Crystal record: ZrNbVMn (P4/mmm)

ZrNbVMn was derived from ZrNb2Mn (P4/mmm) by making a 1 + 1 superlattice of Nb and V (110) planes (on the ordered crystal's own axes).

Method
VASP relaxed the cell in r2SCAN, with PBE PAW potentials (V_sv, Mn_pv, Zr_sv, Nb_sv), a 500 eV cutoff, Gaussian smearing of 0.1 eV. That geometry also served for RPA@r2SCAN (VASP). A copy was also relaxed with PBEsol (GPAW).

Computing times, on virtual CPUs of a shared Intel Xeon server
Method | k-points | One run
r2SCAN (VASP) | 9×9×5 | not given
r2SCAN (GPAW) | 9×9×5 | 3.1 min on 8 CPUs
PBEsol (GPAW) | 9×9×5 | 4.4 min on 2 CPUs
r2SCAN (Quantum ESPRESSO) | 9×9×5 | not given
RPA@r2SCAN (VASP) | n/a | not given
One run is the wall time to compute the 8-atom cell from scratch, at fixed geometry with those k-points, plus any analysis of its bands, orbitals and charges, which differs between methods. The RPA's time for a cell covers about twenty starts of its program, on the primitive cell and several k-meshes, which count as one run.

The properties listed below are for a state with no moment on Mn. The formation energy's elemental references include antiferromagnetic fcc Mn. The RPA's numerical error is about 5 meV per atom in a crystal with a clear gap and 15 in one without, or at times three times that, so it doesn't resolve smaller differences. Its formation energies count from magnetic elements whose own energies can be 0.1 to 0.2 eV per atom off. The density of states is a broadened average over interpolated bands, and can be 20% or more from the value at the Fermi level itself.

Structure
The crystal is tetragonal (P4/mmm). Its primitive cell in fractional coordinates:
a, b, c = 4.24, 4.24, 7.157 Å; α, β, γ = 90°, 90°, 90°
Mn 0 0 0.5
Mn 0.5 0.5 0.5
Zr 0 0 0
Zr 0.5 0.5 0
V 0.5 0 0.6916
V 0.5 0 0.3084
Nb 0 0.5 0.7079
Nb 0 0.5 0.2921

Properties
Method | Formation energy (eV/atom) | Volume per atom (Å³) | Density of states within 0.4 eV of E_F (states/eV per atom)
r2SCAN | 0.137 | 16.09 | 0.93
PBEsol | 0.026 | 15.61 | 0.99
RPA@r2SCAN | 0.030 | n/a | n/a

It has no band gap in r2SCAN.

Stability
At 0 K, the machine-learned potential MACE-MPA-0 finds it unstable, with imaginary vibration in a supercell of 64 atoms (down to 49i cm⁻¹). In r2SCAN it is unstable against its elements.